Crystal record: MnRu2Co (Imm2)

This crystal was built from MnFe2Co (Imm2; itself made from Fe by substitution) by replacing Fe by Ru.

We optimised the atoms and lattice with plane-wave PBE, keeping the symmetry. We then ran r2SCAN on the result. For comparison we relaxed it with the machine-learned potential PET-OMat-S.

Computing times, on virtual CPUs of a shared Intel Xeon (Granite Rapids) server
Method | k-points | One run
PBE | 13×13×13 | 76 s on 8 CPUs
r2SCAN | 13×13×13 | 4.5 min on 2 CPUs
PET-OMat-S | n/a | under 1 s on 1 CPU
One run is the wall time to compute the 4-atom cell from scratch, at fixed geometry with those k-points, plus any analysis of its bands, orbitals and charges, which differs between methods.

A machine-learned potential finds that this structure, once disturbed, distorts and gains at least 141 meV per atom. The density of states is a broadened average over interpolated bands, and can be 20% or more from the value at the Fermi level itself. The formation energy's elemental references include antiferromagnetic fcc Mn. The Fermi velocity is from interpolated bands, which at times puts it 10 to 20% too low. The spins were started parallel, and another order may lie lower.

Property | Method and value
Formation energy (eV/atom) | PBE gives 0.173, PET-OMat-S gives 0.176
Spin moment per atom (μB) | PBE gives 1.14, r2SCAN gives 1.40
Volume per atom (Å³) | PBE gives 12.85, PET-OMat-S gives 12.85
Density of states at E_F (states/eV per atom) | PBE gives 1.19, r2SCAN gives 0.93
Mean Fermi velocity (10⁵ m/s) | PBE gives 2.6, r2SCAN gives 3.0

It has no band gap in PBE, and the states at the Fermi level are mainly Ru d and Co d.

At 0 K, PET-OMat-S finds it unstable, with imaginary vibration at the zone centre (down to 83i cm⁻¹). In PBE it is unstable against its elements.

The crystal is orthorhombic (Imm2). Its primitive cell in POSCAR format:
MnRu2Co
1.0
-2.9239 0 0
0 4.1965 0
1.4619 -2.0982 -4.1885
Mn Ru Co
1 2 1
Direct
0.7403 0.2403 0.4806
0.4888 0.4888 0.9776
0.2574 0.7574 0.5149
0.0135 0.0135 0.027